Relaxed structures: Ru2P

In Ru2P, one Ru atom in 16 was replaced by Fe or Ni. All runs used one cell of 24 atoms, in which the atoms and the lattice relaxed.

Fe substituting for Ru in Ru2P (Fm-3m), 1 in 16, spin-polarized, relaxed in PBEsol (VASP):
{"group": "F-43m", "cell": {"a": 10.959}, "sites": [["Fe", "4a", 0, 0, 0], ["P", "16e", 0.1232, 0.1232, 0.6232], ["P", "16e", 0.1276, 0.1276, 0.1276], ["Ru", "4b", 0, 0, 0.5], ["Ru", "4c", 0.25, 0.25, 0.25], ["Ru", "4d", 0.25, 0.25, 0.75], ["Ru", "24f", 0, 0, 0.2411], ["Ru", "24g", 0.002, 0.25, 0.75]]}

Ni substituting for Ru in Ru2P (Fm-3m), 1 in 16, relaxed in PBEsol (VASP):
{"group": "F-43m", "cell": {"a": 10.947}, "sites": [["Ni", "4a", 0, 0, 0], ["P", "16e", 0.1236, 0.1236, 0.6236], ["P", "16e", 0.1257, 0.1257, 0.1257], ["Ru", "4b", 0, 0, 0.5], ["Ru", "4c", 0.25, 0.25, 0.25], ["Ru", "4d", 0.25, 0.25, 0.75], ["Ru", "24f", 0, 0, 0.2441], ["Ru", "24g", 0.0011, 0.25, 0.75]]}
